Relaxed structures from a DFT study of As on O's site in BeO (P63mc)

They can include metastable forms, forms that only their symmetry keeps from distorting, and reference structures, such as a clean host or a free molecule. Many lattices were held, and may come from another functional.

A supercell with the defect (1 As, 36 Be and 35 O atoms, charge -1), relaxed in r2SCAN:
72
Lattice="8.0785 0 0 4.0393 6.9962 0 0 0 8.7474" pbc="T T T"
Be 2.681 1.538 0
Be 5.402 1.538 0
Be 4.041 3.885 0.027
Be 6.755 3.881 0
Be 9.406 3.881 0
Be 5.394 6.237 0
Be 8.08 6.218 0.001
Be 10.767 6.238 0
As 8.081 1.553 1.631
O 2.787 1.535 1.656
O 5.296 1.535 1.656
O 4.041 3.885 1.663
O 6.704 3.974 1.656
O 9.457 3.974 1.656
O 5.449 6.147 1.656
O 10.712 6.147 1.656
O 8.081 6.217 1.663
Be 4.038 0.775 2.193
Be 2.676 3.101 2.179
Be 5.401 3.101 2.179
Be 6.734 5.445 2.193
Be 9.421 5.445 2.193
Be 4.038 5.462 2.179
Be 1.574 0.646 2.301
Be 6.502 0.646 2.301
Be 8.077 3.375 2.301
O 2.692 3.111 3.842
O 5.384 3.111 3.842
O 4.038 5.443 3.842
O 1.433 0.728 3.942
O 6.643 0.728 3.942
O 4.038 0.773 3.855
O 8.077 3.212 3.942
O 6.736 5.446 3.855
O 9.419 5.446 3.855
Be 8.08 1.553 4.222
Be 2.722 1.56 4.402
Be 5.36 1.56 4.402
Be 4.041 3.885 4.368
Be 6.714 3.906 4.402
Be 9.446 3.906 4.402
Be 5.395 6.19 4.402
Be 8.08 6.217 4.39
Be 10.766 6.19 4.402
O 2.723 1.573 6.024
O 5.36 1.573 6.024
O 8.081 1.553 5.981
O 4.041 3.885 6.036
O 6.703 3.9 6.024
O 9.458 3.9 6.024
O 5.385 6.183 6.024
O 8.081 6.217 6.035
O 10.777 6.183 6.024
Be 1.367 0.766 6.475
Be 6.709 0.766 6.475
Be 8.078 3.136 6.475
Be 4.038 0.782 6.579
Be 2.698 3.114 6.579
Be 5.379 3.114 6.579
Be 4.038 5.436 6.579
Be 6.728 5.441 6.579
Be 9.427 5.441 6.579
O 1.406 0.744 8.07
O 6.67 0.744 8.07
O 8.077 3.181 8.07
O 4.038 0.774 8.209
O 2.689 3.11 8.228
O 5.387 3.11 8.228
O 4.038 5.445 8.228
O 6.735 5.446 8.209
O 9.419 5.446 8.209
Be 8.08 1.553 8.406

A supercell with the defect (1 As, 96 Be and 95 O atoms, charge -1), relaxed in r2SCAN:
192
Lattice="10.7714 0 0 5.3857 9.3283 0 0 0 13.1211" pbc="T T T"
Be 2.684 1.539 0
Be 8.087 1.539 0
Be 4.033 3.883 0.01
Be 6.738 3.883 0.01
Be 9.442 3.886 0
Be 12.1 3.886 0
Be 5.386 6.226 0.01
Be 6.741 8.566 0
Be 14.802 8.566 0
As 10.772 1.555 1.645
O 2.821 1.533 1.658
O 7.95 1.533 1.658
O 5.386 1.555 1.651
O 4.043 3.889 1.657
O 6.728 3.888 1.657
O 9.379 4.008 1.657
O 12.163 4.009 1.658
O 5.385 6.215 1.657
O 8.078 6.218 1.651
O 10.771 6.241 1.658
O 13.465 6.218 1.651
O 6.814 8.45 1.657
O 9.444 8.54 1.658
O 12.098 8.54 1.657
O 14.728 8.45 1.658
Be 4.094 0.772 2.194
Be 6.678 0.772 2.194
Be 2.673 3.098 2.187
Be 5.386 3.111 2.183
Be 8.1 3.098 2.187
Be 4.041 5.441 2.183
Be 6.732 5.441 2.183
Be 9.404 5.491 2.194
Be 12.14 5.491 2.194
Be 8.111 7.73 2.194
Be 13.433 7.73 2.194
Be 5.386 7.798 2.187
Be 10.772 7.774 2.192
Be 1.597 0.634 2.299
Be 9.175 0.633 2.299
Be 10.772 3.398 2.299
O 5.386 3.109 3.844
O 4.039 5.442 3.844
O 6.733 5.442 3.844
O 1.444 0.722 3.947
O 9.329 0.722 3.947
O 4.063 0.772 3.859
O 6.709 0.772 3.859
O 2.691 3.109 3.854
O 8.081 3.108 3.854
O 10.772 3.222 3.947
O 9.419 5.465 3.859
O 12.125 5.465 3.859
O 5.386 7.776 3.854
O 8.096 7.757 3.859
O 10.772 7.774 3.852
O 13.448 7.756 3.859
Be 10.771 1.554 4.223
Be 2.722 1.555 4.414
Be 5.386 1.555 4.386
Be 8.049 1.554 4.414
Be 4.039 3.886 4.37
Be 6.733 3.886 4.37
Be 9.41 3.912 4.414
Be 12.133 3.912 4.414
Be 5.386 6.219 4.37
Be 8.078 6.218 4.386
Be 10.771 6.224 4.385
Be 13.464 6.219 4.386
Be 6.747 8.525 4.414
Be 9.43 8.548 4.385
Be 12.113 8.548 4.385
Be 14.796 8.525 4.414
O 5.386 1.558 6.038
O 10.771 1.554 6.011
O 4.045 3.89 6.029
O 6.726 3.89 6.029
O 5.386 6.212 6.029
O 8.075 6.217 6.038
O 10.771 6.22 6.038
O 13.468 6.217 6.038
O 9.426 8.55 6.038
O 12.116 8.55 6.038
O 2.711 1.564 6.056
O 8.06 1.564 6.056
O 9.407 3.898 6.056
O 12.135 3.898 6.056
O 6.733 8.53 6.055
O 14.809 8.53 6.056
Be 1.339 0.782 6.538
Be 9.434 0.782 6.538
Be 10.772 3.1 6.538
Be 4.045 0.777 6.571
Be 6.727 0.777 6.571
Be 2.704 3.116 6.57
Be 5.386 3.113 6.564
Be 8.068 3.116 6.57
Be 4.042 5.44 6.564
Be 6.73 5.44 6.564
Be 9.423 5.446 6.571
Be 12.121 5.446 6.571
Be 5.386 7.762 6.57
Be 8.082 7.769 6.571
Be 10.772 7.774 6.568
Be 13.462 7.769 6.571
O 1.35 0.776 8.2
O 4.047 0.774 8.214
O 6.725 0.774 8.214
O 9.422 0.776 8.2
O 2.704 3.116 8.21
O 5.386 3.111 8.218
O 8.069 3.116 8.21
O 10.772 3.113 8.2
O 4.041 5.441 8.218
O 6.731 5.441 8.218
O 9.425 5.45 8.214
O 12.119 5.45 8.214
O 5.386 7.762 8.21
O 8.086 7.769 8.214
O 10.772 7.774 8.217
O 13.457 7.769 8.214
Be 2.7 1.558 8.727
Be 8.071 1.558 8.727
Be 10.771 1.554 8.72
Be 9.418 3.891 8.727
Be 12.124 3.891 8.727
Be 6.733 8.543 8.727
Be 14.81 8.543 8.727
Be 5.386 1.555 8.752
Be 4.041 3.888 8.755
Be 6.73 3.888 8.755
Be 5.386 6.216 8.755
Be 8.078 6.218 8.752
Be 10.771 6.221 8.75
Be 13.465 6.218 8.752
Be 9.427 8.55 8.75
Be 12.116 8.55 8.75
O 2.712 1.563 10.361
O 5.386 1.557 10.397
O 8.059 1.563 10.361
O 10.771 1.554 10.361
O 4.042 3.888 10.404
O 6.729 3.888 10.404
O 9.408 3.899 10.361
O 12.135 3.899 10.361
O 5.386 6.215 10.404
O 8.076 6.217 10.397
O 10.771 6.22 10.394
O 13.467 6.217 10.397
O 6.734 8.53 10.361
O 14.809 8.53 10.361
O 9.426 8.55 10.394
O 12.117 8.55 10.394
Be 1.38 0.758 10.857
Be 4.042 0.779 10.932
Be 6.73 0.779 10.931
Be 9.392 0.758 10.857
Be 2.691 3.108 10.93
Be 5.386 3.11 10.943
Be 8.081 3.108 10.93
Be 10.772 3.148 10.857
Be 4.04 5.441 10.943
Be 6.732 5.442 10.943
Be 9.423 5.443 10.932
Be 12.12 5.443 10.932
Be 5.386 7.776 10.93
Be 8.079 7.771 10.931
Be 10.772 7.774 10.935
Be 13.465 7.771 10.931
O 1.412 0.74 12.445
O 9.36 0.74 12.445
O 10.772 3.185 12.445
O 4.05 0.773 12.574
O 6.722 0.773 12.574
O 2.687 3.106 12.587
O 5.386 3.109 12.59
O 8.085 3.106 12.586
O 4.04 5.442 12.59
O 6.733 5.442 12.59
O 9.424 5.453 12.573
O 12.119 5.453 12.574
O 5.386 7.781 12.586
O 8.088 7.767 12.573
O 10.772 7.774 12.58
O 13.455 7.767 12.573
Be 10.771 1.555 12.789
Be 5.386 1.55 13.119
Be 8.082 6.221 13.119
Be 10.771 6.221 13.118
Be 13.461 6.221 13.119
Be 9.427 8.549 13.118
Be 12.116 8.549 13.118

A supercell with the defect (1 As, 36 Be and 35 O atoms, charge -1), relaxed in HSE06 with r2SCAN's correction to the forces for the k-mesh:
72
Lattice="8.0527 0 0 4.0263 6.9738 0 0 0 8.7199" pbc="T T T"
Be 2.67 1.533 0.001
Be 5.386 1.533 0.001
Be 4.028 3.873 0.028
Be 6.733 3.867 0.001
Be 9.376 3.867 0.001
Be 5.376 6.219 0.001
Be 8.054 6.198 0.002
Be 10.733 6.219 0.001
As 8.055 1.548 1.624
O 2.777 1.53 1.651
O 5.28 1.531 1.651
O 4.028 3.873 1.659
O 6.683 3.96 1.651
O 9.427 3.96 1.651
O 5.431 6.128 1.651
O 10.678 6.128 1.651
O 8.055 6.197 1.658
Be 4.025 0.77 2.189
Be 2.666 3.091 2.172
Be 5.384 3.091 2.172
Be 4.025 5.445 2.172
Be 6.714 5.428 2.189
Be 9.389 5.428 2.189
Be 1.573 0.642 2.296
Be 6.478 0.642 2.296
Be 8.052 3.368 2.296
O 4.025 0.77 3.842
O 2.683 3.101 3.83
O 5.367 3.101 3.83
O 4.025 5.425 3.83
O 6.714 5.428 3.842
O 9.389 5.428 3.842
O 1.428 0.726 3.929
O 6.623 0.726 3.929
O 8.051 3.201 3.929
Be 8.054 1.548 4.202
Be 2.714 1.556 4.388
Be 5.342 1.556 4.388
Be 4.028 3.873 4.355
Be 6.692 3.893 4.388
Be 9.417 3.893 4.388
Be 5.377 6.17 4.388
Be 8.054 6.198 4.377
Be 10.732 6.17 4.388
O 8.055 1.548 5.959
O 2.714 1.568 6.005
O 5.343 1.568 6.005
O 4.029 3.873 6.016
O 6.681 3.887 6.005
O 9.428 3.887 6.005
O 5.368 6.163 6.005
O 8.055 6.197 6.016
O 10.742 6.163 6.005
Be 1.362 0.764 6.451
Be 6.689 0.764 6.451
Be 8.052 3.125 6.451
Be 4.025 0.779 6.558
Be 2.689 3.104 6.559
Be 5.361 3.104 6.559
Be 4.025 5.418 6.559
Be 6.707 5.424 6.558
Be 9.397 5.424 6.558
O 1.4 0.742 8.044
O 6.65 0.742 8.044
O 8.051 3.169 8.044
O 4.025 0.772 8.185
O 2.681 3.1 8.202
O 5.369 3.1 8.202
O 4.025 5.428 8.202
O 6.713 5.428 8.185
O 9.39 5.428 8.185
Be 8.054 1.549 8.373

A supercell with the defect (1 As, 36 Be and 35 O atoms, charge -1), relaxed in PBEsol with r2SCAN's correction to the forces for the k-mesh:
72
Lattice="8.0834 0 0 4.0417 7.0004 0 0 0 8.7516" pbc="T T T"
Be 2.679 1.539 0.002
Be 5.408 1.539 0.002
Be 4.044 3.888 0.029
Be 6.76 3.88 0.002
Be 9.411 3.88 0.002
Be 5.395 6.244 0.002
Be 8.085 6.221 0.003
Be 10.775 6.244 0.002
As 8.085 1.555 1.629
O 2.787 1.537 1.657
O 5.301 1.537 1.657
O 4.044 3.888 1.666
O 6.708 3.975 1.657
O 9.463 3.974 1.657
O 5.451 6.152 1.657
O 8.086 6.221 1.665
O 10.72 6.152 1.657
Be 4.041 0.772 2.199
Be 2.675 3.102 2.18
Be 5.406 3.102 2.18
Be 6.741 5.45 2.199
Be 9.424 5.45 2.199
Be 4.041 5.467 2.18
Be 1.581 0.644 2.305
Be 6.5 0.643 2.305
Be 8.083 3.385 2.305
O 2.694 3.113 3.843
O 5.387 3.113 3.843
O 4.04 5.446 3.844
O 1.434 0.728 3.943
O 6.646 0.728 3.944
O 4.04 0.773 3.856
O 8.082 3.215 3.944
O 6.74 5.449 3.856
O 9.424 5.449 3.856
Be 8.085 1.554 4.199
Be 2.725 1.564 4.405
Be 5.362 1.563 4.404
Be 4.044 3.888 4.372
Be 6.716 3.908 4.405
Be 9.455 3.908 4.404
Be 5.397 6.192 4.404
Be 8.085 6.221 4.394
Be 10.773 6.192 4.405
O 2.726 1.575 6.028
O 5.362 1.575 6.028
O 8.086 1.554 5.977
O 4.044 3.888 6.038
O 6.706 3.902 6.028
O 9.465 3.902 6.028
O 5.388 6.186 6.028
O 8.086 6.221 6.039
O 10.784 6.186 6.028
Be 1.366 0.767 6.471
Be 6.715 0.767 6.471
Be 8.082 3.136 6.471
Be 4.041 0.782 6.584
Be 2.7 3.116 6.585
Be 5.382 3.116 6.585
Be 4.041 5.439 6.585
Be 6.732 5.444 6.584
Be 9.432 5.444 6.584
O 1.405 0.745 8.072
O 6.675 0.745 8.072
O 8.082 3.182 8.072
O 4.04 0.775 8.216
O 2.691 3.112 8.233
O 5.389 3.112 8.233
O 4.04 5.448 8.233
O 6.738 5.449 8.216
O 9.426 5.448 8.216
Be 8.085 1.555 8.398
